Relaxed structures: Ga2AlP3

One point defect at a time was put into Ga2AlP3: Al vacancy; P vacancy (next to 3 Al and 1 Ga); Ga vacancy (site 1 of 2). The perfect cell has 24 atoms. Its lattice was held, and the atoms relaxed.

A neutral Al vacancy in Ga2AlP3 (P3m1), 24-atom cell, spin-polarized, relaxed in PBE (VASP):
{"group": "P3m1", "cell": {"a": 7.786, "c": 9.533}, "sites": [["Al", "3d", 0.5004, 0.0007, 0.6668], ["Ga", "1b", "1/3", "2/3", 0.3337], ["Ga", "1c", "2/3", "1/3", 0.0024], ["Ga", "3d", 0.1664, 0.3327, 0.9954], ["Ga", "3d", 0.3298, 0.1649, 0.3362], ["P", "1a", 0, 0, 0.4233], ["P", "1b", "1/3", "2/3", 0.0832], ["P", "1c", "2/3", "1/3", 0.7507], ["P", "3d", 0.1663, 0.3326, 0.7474], ["P", "3d", 0.3314, 0.1657, 0.084], ["P", "3d", 0.5004, 0.0007, 0.4168]]}

A neutral P vacancy (next to 3 Al and 1 Ga) in Ga2AlP3 (P3m1), 24-atom cell, spin-polarized, relaxed in PBE (VASP):
{"group": "P3m1", "cell": {"a": 7.786, "c": 9.533}, "sites": [["Al", "1b", "1/3", "2/3", 0.6628], ["Al", "3d", 0.3324, 0.1662, 0.6756], ["Ga", "1a", 0, 0, 0.9534], ["Ga", "1c", "2/3", "1/3", 0.3405], ["Ga", "3d", 0.0034, 0.5017, 0.0053], ["Ga", "3d", 0.1644, 0.3289, 0.33], ["P", "1b", "1/3", "2/3", 0.4105], ["P", "1c", "2/3", "1/3", 0.0864], ["P", "3d", 0.0029, 0.5015, 0.7531], ["P", "3d", 0.1612, 0.3224, 0.0775], ["P", "3d", 0.3293, 0.1646, 0.4242]]}

A neutral Ga vacancy (site 1 of 2) in Ga2AlP3 (P3m1), 24-atom cell, spin-polarized, relaxed in PBE (VASP):
{"group": "P3m1", "cell": {"a": 7.786, "c": 9.533}, "sites": [["Al", "1c", "2/3", "1/3", 0.6679], ["Al", "3d", 0.1685, 0.337, 0.6704], ["Ga", "1a", 0, 0, 0.3355], ["Ga", "3d", 0.0005, 0.5002, 0.3288], ["Ga", "3d", 0.3346, 0.1673, 0.0006], ["P", "1a", 0, 0, 0.0841], ["P", "1b", "1/3", "2/3", 0.7541], ["P", "1c", "2/3", "1/3", 0.4166], ["P", "3d", 0.0066, 0.5033, 0.0803], ["P", "3d", 0.1676, 0.3351, 0.4178], ["P", "3d", 0.3328, 0.1664, 0.7494]]}
